Relaxed structures from a DFT study of Si on O's site in HfZrO4 (Cmmm)

They can include metastable forms and reference structures, such as a clean host or a free molecule. Learned potentials proposed many of the starting structures, and made any amorphous part.

A periodic cell (Hf12O47SiZr12, charge -2), relaxed in HSE06:
72
Lattice="6.855 -6.8707 0 -6.855 -6.8707 0 0 0 -9.7154" pbc="T T T"
O 0.014 -12.355 -8.129
Zr -0.035 -10.171 -8.118
O 3.431 -8.992 -8.101
O -0.025 -8.091 -8.147
Zr -3.317 -6.982 -8.075
Zr 3.369 -6.882 -8.077
O -3.43 -4.812 -8.116
O 3.402 -4.773 -8.108
Zr 0.09 -3.252 -8.144
O -2.945 -9.047 -7.963
O -0.116 -5.447 -7.969
O -0.461 -1.25 -7.963
Hf -0.029 -13.681 -6.5
Hf -3.34 -10.358 -6.477
O 1.385 -10.258 -6.543
O -4.786 -6.924 -6.522
O 2.052 -6.886 -6.492
Hf -0.039 -6.845 -6.48
Hf -3.369 -3.475 -6.504
O -1.294 -3.434 -6.458
O 1.396 -3.311 -6.522
O -1.245 -10.397 -6.418
O -2.106 -6.882 -6.386
O 4.695 -6.745 -6.448
O 0.076 -12.38 -4.868
Zr 0.141 -10.292 -4.867
O -3.397 -9.006 -4.865
O 3.44 -8.997 -4.868
O 0.019 -8.194 -4.867
Zr -3.535 -6.919 -4.868
Zr 3.392 -6.894 -4.868
O 0.064 -5.496 -4.868
O -3.484 -4.784 -4.868
O 3.387 -4.794 -4.866
Zr 0.039 -3.387 -4.868
O -0.026 -1.278 -4.867
O -2.103 -6.881 -3.356
Hf -3.345 -10.356 -3.256
O -1.246 -10.404 -3.323
Hf -0.034 -6.842 -3.257
O 4.697 -6.745 -3.29
O -1.295 -3.432 -3.276
Hf -0.026 -13.676 -3.232
O 1.381 -10.257 -3.188
O -4.784 -6.922 -3.213
O 2.054 -6.886 -3.24
Hf -3.373 -3.473 -3.232
O 1.396 -3.313 -3.212
O -2.921 -9.05 -1.77
O -0.12 -5.447 -1.765
O -0.463 -1.246 -1.772
Zr -3.302 -6.982 -1.662
Zr 3.378 -6.882 -1.659
O 0.002 -12.352 -1.603
Zr -0.055 -10.166 -1.618
O 3.435 -8.992 -1.635
O -0.03 -8.089 -1.588
O -3.423 -4.814 -1.621
O 3.404 -4.773 -1.625
Zr 0.086 -3.249 -1.591
O -1.329 -10.369 -0.002
O 1.329 -10.251 -0.014
Si -5.035 -8.161 -0.024
O 2.05 -6.876 -0.012
O 4.618 -6.847 -0.007
O -2.085 -6.736 -0.006
Hf 6.61 -6.735 -0.007
Hf 0.046 -6.481 -0.01
O 1.239 -4.104 -0.01
Hf -3.419 -3.474 -0.011
O -1.325 -3.384 -0.009
Hf 3.372 -3.387 -0.008

A periodic cell (Hf12O47SiZr12, charge -3, net moment 1 μB), relaxed in HSE06:
72
Lattice="6.855 -6.8707 0 -6.855 -6.8707 0 0 0 -9.7154" pbc="T T T"
Zr 0.122 -3.212 -8.202
O 0.012 -12.35 -8.14
Zr -0.04 -10.167 -8.118
O 3.429 -8.999 -8.106
O -0.022 -8.087 -8.145
Zr -3.339 -7.005 -8.092
Zr 3.369 -6.891 -8.076
O -3.461 -4.826 -8.11
O 3.422 -4.787 -8.1
O -0.088 -5.438 -7.965
O -0.469 -1.227 -7.961
O -2.944 -9.047 -7.949
Hf -0.024 -13.666 -6.502
Hf -3.365 -10.363 -6.477
O 1.38 -10.255 -6.541
O -4.788 -6.927 -6.506
O 2.054 -6.889 -6.49
Hf -0.042 -6.83 -6.487
Hf -3.357 -3.483 -6.507
O -1.313 -3.418 -6.457
O 1.405 -3.3 -6.489
O -1.248 -10.396 -6.418
O -2.101 -6.874 -6.397
O 4.694 -6.748 -6.446
O 0.069 -12.368 -4.869
Zr 0.132 -10.276 -4.867
O -3.368 -9.003 -4.866
O 3.426 -8.999 -4.868
O 0.017 -8.184 -4.867
Zr -3.513 -6.924 -4.868
Zr 3.395 -6.901 -4.868
O 0.055 -5.491 -4.868
O -3.48 -4.788 -4.868
O 3.394 -4.8 -4.864
Zr 0.024 -3.375 -4.867
O -0.041 -1.259 -4.867
Hf -3.37 -10.36 -3.253
O -1.249 -10.402 -3.322
O -2.099 -6.872 -3.344
O 4.695 -6.751 -3.29
O -1.313 -3.416 -3.279
Hf -0.022 -13.662 -3.233
O 1.376 -10.252 -3.191
O -4.785 -6.926 -3.228
O 2.056 -6.889 -3.243
Hf -0.038 -6.826 -3.25
Hf -3.359 -3.481 -3.229
O 1.405 -3.303 -3.25
O -2.922 -9.047 -1.784
O -0.087 -5.438 -1.768
O -0.465 -1.224 -1.774
Zr 3.373 -6.89 -1.659
O 0.003 -12.347 -1.595
Zr -0.056 -10.162 -1.618
O 3.431 -8.998 -1.63
O -0.025 -8.085 -1.591
Zr -3.325 -7.002 -1.645
O -3.456 -4.827 -1.627
O 3.423 -4.787 -1.632
Zr 0.125 -3.209 -1.53
O -1.333 -10.356 -0.004
O 1.319 -10.248 -0.013
Si -5.033 -8.199 -0.02
O 2.054 -6.886 -0.01
O 4.616 -6.853 -0.009
Hf 6.609 -6.767 -0.01
O -2.071 -6.713 -0.008
Hf 0.047 -6.451 -0.009
O 1.302 -4.143 -0.005
Hf -3.415 -3.499 -0.011
O -1.364 -3.482 -0.01
Hf 3.359 -3.398 -0.008

A periodic cell (Hf12O47SiZr12, charge -4), relaxed in HSE06:
72
Lattice="6.855 -6.8707 0 -6.855 -6.8707 0 0 0 -9.7154" pbc="T T T"
O 1.341 -4.093 -9.713
Zr 0.146 -3.17 -8.215
O -0.003 -12.352 -8.148
Zr -0.037 -10.18 -8.112
O 3.425 -8.999 -8.097
O -0.016 -8.095 -8.131
Zr -3.414 -7.047 -8.13
Zr 3.358 -6.887 -8.069
O -3.479 -4.828 -8.107
O 3.428 -4.786 -8.091
O -0.052 -5.431 -7.972
O -2.931 -9.04 -7.928
O -0.507 -1.221 -7.925
Hf -0.02 -13.645 -6.499
O 1.376 -10.261 -6.526
O -4.801 -6.914 -6.458
O 2.049 -6.889 -6.479
Hf -0.06 -6.811 -6.488
Hf -3.356 -3.494 -6.504
Hf 3.476 -3.495 -6.47
O -1.321 -3.422 -6.451
O 1.407 -3.289 -6.457
O -1.251 -10.397 -6.414
O -2.1 -6.85 -6.412
O 4.684 -6.733 -6.436
O 0.04 -12.354 -4.862
Zr 0.116 -10.258 -4.86
O -3.341 -9.002 -4.859
O 3.423 -9 -4.861
O 0.003 -8.175 -4.859
Zr -3.475 -6.922 -4.86
Zr 3.395 -6.908 -4.859
O 0.048 -5.484 -4.86
O -3.473 -4.784 -4.859
O 3.39 -4.797 -4.857
Zr 0.008 -3.361 -4.859
O -0.07 -1.249 -4.861
O -1.251 -10.401 -3.307
O -4.801 -6.917 -3.259
O -2.1 -6.849 -3.308
O 4.683 -6.737 -3.281
O -1.321 -3.421 -3.269
O 1.406 -3.293 -3.267
Hf -0.021 -13.643 -3.227
O 1.375 -10.259 -3.193
O 2.047 -6.889 -3.242
Hf -0.06 -6.809 -3.232
Hf -3.356 -3.492 -3.215
Hf 3.474 -3.491 -3.244
O -2.919 -9.037 -1.79
O -0.498 -1.219 -1.797
Zr 3.352 -6.886 -1.65
O -0.048 -5.431 -1.747
O -0.004 -12.352 -1.574
Zr -0.042 -10.178 -1.608
O 3.426 -8.998 -1.623
O -0.014 -8.094 -1.589
Zr -3.41 -7.044 -1.591
O -3.478 -4.828 -1.615
O 3.428 -4.786 -1.627
Zr 0.152 -3.167 -1.502
O -1.324 -10.336 -0.001
O 1.325 -10.248 -0.003
Si -5.067 -8.255 -0.004
O 2.049 -6.881 -0.001
O 4.605 -6.859 -0.004
Hf 6.602 -6.844 -0.004
O -2.05 -6.693 -0.002
Hf 0.012 -6.475 -0.002
Hf -3.402 -3.512 -0.002
O -1.359 -3.493 -0.003
Hf 3.364 -3.374 -0.001

A periodic cell (Hf12O47SiZr12, charge +2, net moment 2 μB), relaxed in HSE06:
72
Lattice="6.855 -6.8707 0 -6.855 -6.8707 0 0 0 -9.7154" pbc="T T T"
O 1.427 -10.63 -9.691
O -1.315 -10.331 -9.704
O -2.098 -6.931 -9.671
O 2.069 -6.892 -9.714
Si -4.997 -5.402 -9.179
O 0.385 -12.428 -8.258
O -3.694 -4.814 -8.185
O -3.369 -9.05 -8.061
O 3.429 -8.983 -8.11
O -0.038 -8.209 -8.074
Zr 3.419 -6.851 -8.095
O -0.016 -5.571 -8.103
O 3.412 -4.785 -8.115
Zr 0.043 -3.492 -8.099
O -0.005 -1.362 -8.13
Zr -0.113 -10.21 -8.043
Zr -3.143 -7.087 -7.938
O -1.341 -10.399 -6.489
O 1.309 -10.293 -6.51
Hf 3.403 -10.287 -6.476
Hf -6.752 -6.953 -6.486
O -4.692 -6.936 -6.482
O 2.126 -6.863 -6.476
O 4.823 -6.828 -6.541
O -1.363 -3.509 -6.533
O 1.324 -3.474 -6.479
Hf 0.078 -6.834 -6.422
Hf 3.392 -3.535 -6.435
O -2.012 -6.793 -6.333
O 0.013 -12.442 -4.915
Zr 0.036 -10.34 -4.861
O -3.415 -8.983 -4.889
O 3.437 -8.981 -4.915
O -0.005 -8.24 -4.877
Zr 3.492 -6.867 -4.868
O -3.461 -4.751 -4.88
Zr -0.054 -3.478 -4.874
O 0 -1.354 -4.91
O 0.016 -5.565 -4.813
O 3.439 -4.776 -4.821
Zr -3.437 -6.863 -4.737
O -1.331 -10.313 -3.255
O 2.07 -6.888 -3.297
Hf 6.837 -6.864 -3.291
Hf -3.432 -3.451 -3.272
O 1.33 -3.454 -3.286
O -1.328 -3.435 -3.256
O 1.319 -10.367 -3.231
Hf -3.442 -10.221 -3.236
Hf -0.081 -6.962 -3.232
O -2.13 -6.883 -3.163
O 4.74 -6.894 -3.238
O -4.821 -6.81 -3.228
Zr -0.073 -10.388 -1.669
O 3.39 -8.913 -1.68
Zr 3.303 -6.793 -1.686
Zr 0.059 -3.534 -1.681
O 0.012 -1.408 -1.704
O -0.148 -12.467 -1.637
O -3.477 -8.971 -1.596
O 0.042 -8.277 -1.584
O 0.017 -5.595 -1.627
O -3.314 -4.656 -1.632
O 3.421 -4.74 -1.639
Zr -3.619 -6.774 -1.438
Hf 3.593 -10.093 -0.111
Hf -0.178 -0.244 -0.131
Hf -0.013 -6.895 -0.019
O 4.71 -6.904 -0.033
O 1.341 -3.466 -0.015
O -1.286 -3.4 -0.019
Hf 3.414 -3.428 -0.031

A periodic cell (Hf12O47SiZr12, charge -4), relaxed in HSE06:
72
Lattice="6.855 -6.8707 0 -6.855 -6.8707 0 0 0 -9.7154" pbc="T T T"
Si -5.107 -8.324 -9.71
Zr -3.42 -7.003 -8.172
Zr 0.127 -3.224 -8.19
O 0.022 -12.351 -8.134
Zr -0.047 -10.15 -8.11
O 3.432 -8.993 -8.107
O 0.009 -8.093 -8.125
Zr 3.37 -6.901 -8.066
O -3.446 -4.795 -8.071
O 3.412 -4.789 -8.088
O -2.946 -9.045 -7.951
O -0.482 -1.228 -7.95
O -0.085 -5.421 -7.928
Hf -0.016 -13.672 -6.494
Hf -3.372 -10.337 -6.481
O 1.375 -10.25 -6.528
O -4.803 -6.918 -6.48
O 2.05 -6.882 -6.485
Hf -0.075 -6.836 -6.484
Hf -3.358 -3.461 -6.497
O 1.4 -3.297 -6.47
O -1.251 -10.393 -6.416
O -2.107 -6.839 -6.407
O 4.691 -6.744 -6.437
O -1.313 -3.402 -6.442
O 0.045 -12.365 -4.861
Zr 0.126 -10.28 -4.86
O -3.361 -8.992 -4.859
O 3.422 -8.975 -4.86
O -0.003 -8.191 -4.86
Zr -3.477 -6.904 -4.859
Zr 3.38 -6.874 -4.86
O 0.059 -5.491 -4.86
O -3.487 -4.765 -4.859
O 3.393 -4.782 -4.859
Zr 0.017 -3.385 -4.861
O -0.049 -1.262 -4.861
O -1.252 -10.393 -3.305
O -2.108 -6.84 -3.311
O 4.69 -6.747 -3.282
O -1.313 -3.403 -3.276
Hf -0.017 -13.671 -3.23
Hf -3.373 -10.337 -3.24
O 1.373 -10.249 -3.191
O -4.804 -6.921 -3.237
O 2.049 -6.882 -3.236
Hf -0.077 -6.835 -3.238
Hf -3.358 -3.462 -3.221
O 1.399 -3.295 -3.248
O -2.941 -9.047 -1.767
O -0.087 -5.422 -1.792
O -0.475 -1.226 -1.769
Zr 3.366 -6.9 -1.653
O 0.019 -12.349 -1.587
Zr -0.05 -10.149 -1.61
O 3.431 -8.993 -1.613
O 0.011 -8.091 -1.594
O -3.445 -4.797 -1.649
O 3.411 -4.789 -1.633
Zr -3.422 -7.008 -1.546
Zr 0.126 -3.223 -1.53
O -1.331 -10.352 -0.001
O 1.323 -10.258 -0.003
O 2.063 -6.899 -0.001
O -1.983 -6.753 -0.002
O 4.625 -6.827 -0.003
Hf 6.616 -6.766 -0.005
Hf 0.062 -6.388 -0.004
O 1.245 -4.237 -0.005
Hf -3.421 -3.545 -0.003
O -1.362 -3.477 -0.004
Hf 3.35 -3.415 -0.001

A periodic cell (Hf12O47SiZr12, charge +6), relaxed in DD-RSH-CAM:
72
Lattice="6.855 -6.8707 0 -6.855 -6.8707 0 0 0 -9.7154" pbc="T T T"
Hf -0.273 -12.994 -9.689
Si 1.609 -1.65 -9.049
O -3.817 -8.842 -8.328
O 0.235 -1.36 -8.216
O 3.394 -8.977 -8.126
O -0.046 -8.163 -8.103
Zr 3.387 -6.912 -8.101
O -0.082 -5.555 -8.143
O -3.363 -4.712 -8.106
O 3.369 -4.745 -8.139
Zr 0.046 -10.191 -8.048
Zr -3.169 -6.676 -7.981
Zr -0.314 -3.594 -8.011
O 0.072 -12.299 -7.914
O -1.431 -10.202 -6.575
O -4.702 -6.877 -6.572
O 4.806 -6.929 -6.556
O 1.22 -3.443 -6.567
O 1.273 -10.22 -6.465
O 2.13 -6.863 -6.485
Hf 3.324 -3.527 -6.457
Hf 0.042 -0.041 -6.513
Hf 3.33 -10.245 -6.439
O -2.041 -6.857 -6.422
Hf 0.08 -6.817 -6.445
O -1.402 -3.388 -6.41
O -0.007 -12.375 -4.989
Zr -0.15 -10.222 -4.916
O -3.507 -9.001 -4.906
O -0.025 -8.17 -4.898
Zr -3.494 -6.891 -4.86
Zr 3.503 -6.905 -4.88
O -3.481 -4.78 -4.891
O 3.393 -4.757 -4.885
O 0.037 -1.283 -4.876
O 3.429 -8.978 -4.841
O 0.025 -5.511 -4.843
Zr 0.033 -3.386 -4.842
Hf 0.004 -13.542 -3.456
Hf -3.466 -10.257 -3.263
O -1.359 -10.304 -3.254
O 1.29 -10.299 -3.345
O -2.116 -6.896 -3.261
Hf 0.009 -6.902 -3.308
O 2.102 -6.901 -3.301
Hf -3.465 -3.496 -3.275
O -4.793 -6.946 -3.235
O 4.811 -6.913 -3.217
O -1.339 -3.408 -3.213
O 1.274 -3.331 -3.168
O 0.08 -12.387 -1.792
Zr 0.094 -10.231 -1.749
O 3.353 -9.009 -1.657
Zr 3.34 -6.953 -1.689
Zr -3.365 -6.895 -1.697
O 3.323 -4.811 -1.682
Zr -0.104 -3.696 -1.677
O -3.336 -9.032 -1.562
O -0.03 -8.211 -1.634
O 0.007 -5.605 -1.629
O -3.466 -4.806 -1.615
O -5.096 -7.131 -0.149
O 4.776 -6.843 -0.051
Hf 3.618 -3.662 -0.126
O -1.345 -3.386 -0.065
O 1.295 -3.067 -0.065
O -1.224 -10.814 -0.041
O 1.295 -10.377 -0.019
Hf 3.376 -10.277 -0.047
Hf 0.008 -6.95 -0.013
O -2.138 -6.886 -0.017
O 2.076 -6.889 -0.021

A periodic cell (Hf12O47SiZr12, charge +5, net moment 1 μB), relaxed in DD-RSH-CAM:
72
Lattice="6.855 -6.8707 0 -6.855 -6.8707 0 0 0 -9.7154" pbc="T T T"
O 1.344 -3.112 -9.706
Si 1.671 -1.698 -8.977
O -3.77 -8.892 -8.242
O 0.259 -1.365 -8.224
O -0.01 -12.372 -8.077
Zr 0.003 -10.233 -8.093
O 3.401 -8.968 -8.121
O -0.022 -8.18 -8.108
Zr 3.378 -6.896 -8.107
O -0.092 -5.576 -8.136
O 3.394 -4.753 -8.139
O -3.364 -4.703 -8.116
Zr -3.182 -6.663 -8.018
Zr -0.308 -3.623 -8.013
O 4.796 -6.914 -6.551
O -4.719 -6.84 -6.583
O 1.228 -3.446 -6.582
Hf 0.029 -13.696 -6.481
O 1.265 -10.275 -6.486
O -1.416 -10.237 -6.55
Hf 0.062 -6.869 -6.452
O 2.115 -6.866 -6.49
Hf 3.346 -3.521 -6.467
Hf 3.319 -10.238 -6.446
O -2.061 -6.877 -6.438
O -1.409 -3.395 -6.421
O -0.008 -12.391 -4.929
Zr -0.115 -10.236 -4.894
O -3.511 -8.993 -4.915
O -0.013 -8.174 -4.872
Zr -3.502 -6.884 -4.875
Zr 3.486 -6.894 -4.884
O 0.015 -5.51 -4.878
O -3.481 -4.777 -4.9
O 3.383 -4.757 -4.893
Zr 0.034 -3.392 -4.861
O 0.035 -1.289 -4.904
O 3.4 -8.978 -4.845
Hf -0.004 -13.64 -3.38
Hf -3.462 -10.26 -3.275
O -1.364 -10.293 -3.256
O 1.288 -10.314 -3.312
O -2.114 -6.882 -3.273
O 2.095 -6.878 -3.301
Hf 0.013 -6.844 -3.297
Hf -3.481 -3.504 -3.276
O -4.781 -6.918 -3.232
O 4.782 -6.898 -3.247
O -1.348 -3.418 -3.24
O 1.28 -3.362 -3.202
O 0.021 -12.398 -1.712
Zr 0.051 -10.228 -1.703
O 3.376 -9.005 -1.671
O -0.011 -8.182 -1.665
Zr -3.35 -6.904 -1.702
Zr 3.351 -6.946 -1.696
O 3.37 -4.811 -1.704
Zr -0.114 -3.564 -1.689
O -3.405 -9.022 -1.586
O 0.007 -5.534 -1.615
O -3.474 -4.804 -1.606
Hf 3.369 -10.261 -0.051
Hf 3.595 -3.659 -0.134
Hf -0.205 -13.375 -0.041
O -1.293 -10.417 -0.042
O 1.306 -10.31 -0.023
O -4.902 -7.148 0.001
O -2.116 -6.885 -0.026
Hf 0.013 -6.944 -0.032
O 2.074 -6.876 -0.031
O 4.72 -6.83 -0.043
O -1.348 -3.387 -0.045

A periodic cell (Hf12O47SiZr12, charge +4), relaxed in DD-RSH-CAM:
72
Lattice="6.855 -6.8707 0 -6.855 -6.8707 0 0 0 -9.7154" pbc="T T T"
O -1.323 -3.415 -9.71
O 1.406 -3.102 -9.656
Si -5.103 -8.45 -9.052
O -3.718 -8.875 -8.212
O 0.312 -1.363 -8.206
O 0.037 -12.402 -8.123
Zr 0.037 -10.256 -8.085
O 3.425 -8.956 -8.103
O -0.009 -8.177 -8.099
Zr 3.386 -6.885 -8.081
O -0.057 -5.568 -8.093
O -3.394 -4.712 -8.094
O 3.421 -4.741 -8.106
Zr -3.145 -6.67 -7.968
Zr -0.189 -3.588 -8.012
Hf 0.056 -13.65 -6.453
O 1.304 -10.271 -6.466
O -1.374 -10.248 -6.526
O 2.141 -6.863 -6.457
O 4.818 -6.892 -6.535
O -4.688 -6.818 -6.541
O 1.286 -3.455 -6.522
Hf 3.366 -10.226 -6.434
O -2.034 -6.877 -6.392
Hf 0.088 -6.908 -6.426
Hf 3.383 -3.486 -6.446
O -1.365 -3.384 -6.449
O 0.021 -12.397 -4.876
Zr -0.076 -10.262 -4.861
O -3.47 -8.972 -4.885
Zr 3.537 -6.875 -4.862
O 0.027 -5.508 -4.875
O -3.443 -4.758 -4.879
O 3.429 -4.744 -4.875
Zr 0.043 -3.401 -4.85
O 0.054 -1.289 -4.89
O 3.436 -8.965 -4.829
O 0.017 -8.172 -4.827
Zr -3.499 -6.867 -4.85
Hf -3.44 -10.26 -3.257
O 1.322 -10.283 -3.279
Hf -6.836 -6.881 -3.256
O -2.084 -6.857 -3.251
O 2.118 -6.855 -3.29
Hf 0.046 -6.785 -3.256
Hf -3.452 -3.484 -3.252
O -1.343 -10.273 -3.23
O -4.734 -6.895 -3.204
O 4.779 -6.867 -3.221
O -1.331 -3.409 -3.236
O 1.314 -3.377 -3.217
O 0.048 -12.35 -1.669
Zr 0.067 -10.214 -1.673
Zr -3.293 -6.898 -1.706
Zr 3.349 -6.93 -1.676
O 3.396 -4.793 -1.676
Zr -0.082 -3.379 -1.667
O -3.396 -8.997 -1.57
O 3.42 -8.992 -1.641
O 0 -8.145 -1.642
O 0.033 -5.483 -1.586
O -3.467 -4.8 -1.583
O -0.026 -1.255 -1.562
Hf -0.226 -13.5 -0.1
Hf 3.603 -3.637 -0.095
O -1.282 -10.348 -0.015
O 1.339 -10.265 -0.007
Hf 3.409 -10.266 -0.024
O -2.128 -6.855 0.001
Hf 0.024 -6.882 -0.023
O 2.082 -6.856 -0.004
O 4.694 -6.8 -0.017

A periodic cell (Hf12O47SiZr12, charge +3, net moment 1 μB), relaxed in DD-RSH-CAM:
72
Lattice="6.855 -6.8707 0 -6.855 -6.8707 0 0 0 -9.7154" pbc="T T T"
O 1.405 -10.678 -9.651
O -1.32 -10.33 -9.707
Si -5.049 -5.39 -9.061
O 0.348 -12.406 -8.186
O -3.676 -4.814 -8.234
O -3.402 -9.047 -8.094
O 3.42 -8.984 -8.107
O -0.043 -8.186 -8.089
Zr 3.392 -6.854 -8.084
O -0.023 -5.566 -8.105
O 3.413 -4.785 -8.106
Zr 0.035 -3.48 -8.093
O 0.005 -1.348 -8.134
Zr -0.142 -10.176 -8.031
Zr -3.143 -7.073 -7.996
O -1.352 -10.367 -6.473
O 1.297 -10.29 -6.511
Hf 3.391 -10.268 -6.459
O -4.716 -6.941 -6.473
O 2.127 -6.868 -6.466
O 4.803 -6.843 -6.537
O -1.369 -3.498 -6.527
O 1.305 -3.469 -6.471
Hf 0.067 -0.096 -6.466
Hf 0.061 -6.83 -6.425
Hf 3.375 -3.511 -6.441
O -2.032 -6.807 -6.344
O 0.022 -12.45 -4.896
Zr 0.028 -10.341 -4.854
O -3.429 -8.988 -4.883
O 3.428 -8.994 -4.888
O 0.016 -8.233 -4.875
Zr -3.479 -6.864 -4.857
Zr 3.515 -6.868 -4.87
O -3.469 -4.75 -4.878
Zr -0.069 -3.479 -4.863
O -0.006 -1.356 -4.886
O 0.023 -5.566 -4.817
O 3.436 -4.772 -4.828
Hf 0.001 -13.738 -3.271
Hf -3.449 -10.249 -3.254
O 2.104 -6.886 -3.288
Hf -3.441 -3.464 -3.26
O 1.321 -3.447 -3.28
O 1.313 -10.363 -3.225
O -1.335 -10.302 -3.242
Hf 0.021 -6.959 -3.247
O -2.095 -6.879 -3.218
O 4.755 -6.9 -3.236
O -4.766 -6.838 -3.223
O -1.34 -3.458 -3.23
Zr -0.075 -10.383 -1.666
O 3.386 -8.941 -1.671
Zr -3.359 -6.828 -1.689
Zr 3.347 -6.809 -1.678
Zr 0.063 -3.521 -1.67
O 0.061 -1.383 -1.661
O -0.132 -12.464 -1.639
O -3.486 -8.942 -1.581
O 0.034 -8.261 -1.586
O 0.013 -5.59 -1.639
O -3.385 -4.726 -1.582
O 3.417 -4.745 -1.649
Hf 3.588 -10.11 -0.085
Hf -0.2 -0.2 -0.111
O -2.126 -6.895 -0.026
Hf 0.013 -6.869 -0.025
O 2.077 -6.888 -0.008
O 4.702 -6.903 -0.021
O 1.337 -3.48 -0.008
Hf 3.411 -3.472 -0.022
O -1.289 -3.401 -0.02

A periodic cell (Hf12O47SiZr12, charge +2), relaxed in DD-RSH-CAM:
72
Lattice="6.855 -6.8707 0 -6.855 -6.8707 0 0 0 -9.7154" pbc="T T T"
Hf -3.269 -10.359 -9.68
O 1.332 -10.271 -9.689
O 2.021 -6.908 -9.705
Hf -3.445 -3.468 -9.695
O -1.308 -3.449 -9.695
O 1.421 -2.903 -9.609
Si -5.269 -8.106 -9.185
O 0.171 -1.268 -8.181
O 0.008 -12.366 -8.135
Zr -0.016 -10.232 -8.061
O 3.418 -9.02 -8.076
O -0.083 -8.155 -8.087
Zr 3.34 -6.925 -8.072
O -0.008 -5.52 -8.078
O -3.406 -4.815 -8.093
O 3.345 -4.81 -8.11
O -3.021 -9.108 -8.004
Zr -3.174 -6.94 -7.989
Zr -0.121 -3.507 -8.015
Hf 0.017 -13.638 -6.488
O 1.319 -10.272 -6.481
O -4.741 -6.875 -6.488
O 4.768 -6.876 -6.522
Hf -3.47 -3.483 -6.456
Hf 3.456 -3.501 -6.45
O -1.332 -3.407 -6.456
O 1.329 -3.407 -6.511
O -1.297 -10.415 -6.423
Hf 0.029 -6.884 -6.412
O 2.088 -6.903 -6.442
O -2.052 -6.915 -6.312
O 0.026 -12.398 -4.872
Zr -3.518 -6.92 -4.858
Zr 3.48 -6.904 -4.855
O 0.021 -5.498 -4.855
Zr 0.075 -3.391 -4.852
O -0.017 -1.3 -4.915
Zr -0.022 -10.278 -4.835
O -3.451 -9.025 -4.841
O 3.439 -9.009 -4.85
O 0.004 -8.171 -4.812
O -3.464 -4.793 -4.84
O 3.421 -4.797 -4.81
O 2.065 -6.885 -3.268
Hf 6.825 -6.89 -3.289
O -1.326 -10.268 -3.213
O 1.345 -10.269 -3.247
O -4.792 -6.947 -3.219
O -2.126 -6.853 -3.213
O 4.714 -6.852 -3.222
Hf -0.007 -6.785 -3.236
Hf -3.438 -3.465 -3.244
Hf 3.438 -3.461 -3.21
O -1.327 -3.436 -3.247
O 1.314 -3.358 -3.195
O 0.023 -12.317 -1.76
Zr -3.387 -6.9 -1.692
Zr -0.102 -3.315 -1.667
O -0.246 -1.26 -1.657
Zr 0.076 -10.191 -1.647
O -3.396 -8.985 -1.57
O 3.409 -9.015 -1.614
O -0.031 -8.131 -1.617
Zr 3.302 -6.919 -1.644
O 0.025 -5.464 -1.583
O -3.493 -4.809 -1.587
O 3.369 -4.78 -1.573
Hf -0.333 -13.387 -0.16
O -1.262 -10.449 -0.044
O 4.6 -6.91 0.001
O -2.153 -6.84 -0.025
Hf -0.026 -6.821 -0.008

A periodic cell (Hf12O47SiZr12, charge +1, net moment 1 μB), relaxed in DD-RSH-CAM:
72
Lattice="6.855 -6.8707 0 -6.855 -6.8707 0 0 0 -9.7154" pbc="T T T"
O -1.356 -10.379 -9.703
O -2.071 -6.916 -9.689
O 2.072 -6.901 -9.709
Si -4.79 -5.715 -9.051
O 0.509 -12.421 -8.309
O 3.455 -9.027 -8.153
Zr -0.055 -10.176 -8.102
O -3.363 -9.114 -8.077
Zr 3.436 -6.937 -8.096
O -0.012 -5.557 -8.094
O 3.381 -4.832 -8.103
Zr -0.03 -3.47 -8.122
O -0.051 -1.327 -8.147
O -0.158 -8.158 -8.048
O -3.66 -4.866 -8.043
Zr -2.996 -7.202 -7.903
O -1.336 -10.411 -6.501
O 1.299 -10.251 -6.513
Hf 3.408 -10.285 -6.5
Hf -6.717 -6.954 -6.486
O -4.663 -6.991 -6.461
O 2.14 -6.886 -6.482
O 4.831 -6.824 -6.54
O -1.352 -3.488 -6.507
O 1.317 -3.462 -6.512
Hf 0.088 -6.809 -6.412
Hf 3.402 -3.565 -6.44
O -1.984 -6.783 -6.242
O 0.037 -12.437 -4.919
Zr 0.002 -10.315 -4.869
O -3.431 -8.997 -4.887
O 3.445 -8.952 -4.948
O 0.013 -8.216 -4.87
Zr 3.506 -6.855 -4.869
O -3.488 -4.737 -4.879
Zr 0.001 -3.456 -4.874
O 0.029 -1.329 -4.915
O 0.048 -5.54 -4.806
O 3.419 -4.78 -4.808
Zr -3.452 -6.836 -4.745
Hf -0.007 -13.716 -3.289
O -1.344 -10.286 -3.257
Hf 3.42 -10.244 -3.305
O 2.084 -6.916 -3.296
O -1.318 -3.369 -3.304
O 1.308 -10.334 -3.236
Hf -3.449 -10.198 -3.217
O -2.134 -6.903 -3.165
Hf -0.084 -6.94 -3.233
O 4.744 -6.909 -3.238
O -4.81 -6.839 -3.197
O 1.313 -3.426 -3.249
O -3.195 -4.703 -1.827
Zr 3.302 -6.869 -1.681
O 3.391 -4.772 -1.66
Zr -0.041 -3.511 -1.665
O -0.022 -1.376 -1.68
O -0.111 -12.443 -1.65
Zr -0.056 -10.335 -1.632
O -3.485 -8.969 -1.552
O 3.381 -8.966 -1.642
O -0.014 -8.22 -1.608
O 0.01 -5.575 -1.632
Zr -3.561 -6.719 -1.451
Hf 6.644 -7.048 -0.138
Hf -3.464 -3.501 -0.13
O 1.283 -10.184 0
Hf 0.013 -6.872 -0.022
O 4.697 -6.842 -0.037
O -1.359 -3.481 -0.014
O 1.291 -3.458 -0.022
Hf 3.381 -3.52 -0.034
